Crystal record: HfTi7Si8 (Pm)

The starting structure is that of TiSi (Pnma), with 1/8 of the Ti replaced by Hf in one ordered arrangement.

Method
Structure relaxed by PBEsol in the program GPAW. Also run on that structure: r2SCAN (VASP). Relaxed separately: the machine-learned potential PET-OMat-S.

Computing times, on virtual CPUs of a shared server
Method | k-points | One run
PBEsol (GPAW) | 7×5×5 | 3.8 min on 8 CPUs
r2SCAN (VASP) | 7×5×5 | not given
PET-OMat-S | n/a | under 1 s on 1 CPU
One run is the wall time to compute the 16-atom cell from scratch, at fixed geometry with those k-points, plus any analysis of its bands, orbitals and charges, which differs between methods.

The density of states is a broadened average over interpolated bands, and can be 20% or more from the value at the Fermi level itself.

Structure
data_HfTi7Si8
_symmetry_space_group_name_H-M 'Pm'
_symmetry_Int_Tables_number 6
_cell_length_a 5.006
_cell_length_b 7.282
_cell_length_c 6.523
_cell_angle_alpha 90
_cell_angle_beta 90.31
_cell_angle_gamma 90
loop_
_atom_site_label
_atom_site_fract_x
_atom_site_fract_y
_atom_site_fract_z
Si1 0.8572 0.2554 0.4504
Si2 0.1513 0.5 0.5464
Si3 0.3517 0.5 0.0438
Si4 0.6458 0.2531 0.9621
Si5 0.1399 0 0.5372
Si6 0.3507 0 0.0484
Ti1 0.3714 0.2522 0.3237
Ti2 0.6327 0.5 0.6777
Ti3 0.8738 0.5 0.1748
Ti4 0.1275 0.2493 0.8239
Ti5 0.8692 0 0.1765
Hf1 0.627 0 0.6749

Properties
Property | Method and value
Formation energy (eV/atom) | PBEsol gives −0.841, PET-OMat-S gives −0.767
Volume per atom (Å³) | PBEsol gives 14.86, PET-OMat-S gives 15.26
Bulk modulus (GPa) | PET-OMat-S gives 145
Density of states within 0.4 eV of E_F (states/eV per atom) | PBEsol gives 0.39, r2SCAN gives 0.35

It has no band gap in PBEsol, and the states at the Fermi level are mainly Ti d.

Stability
At 0 K, PET-OMat-S finds no imaginary vibration in a supercell of 64 atoms.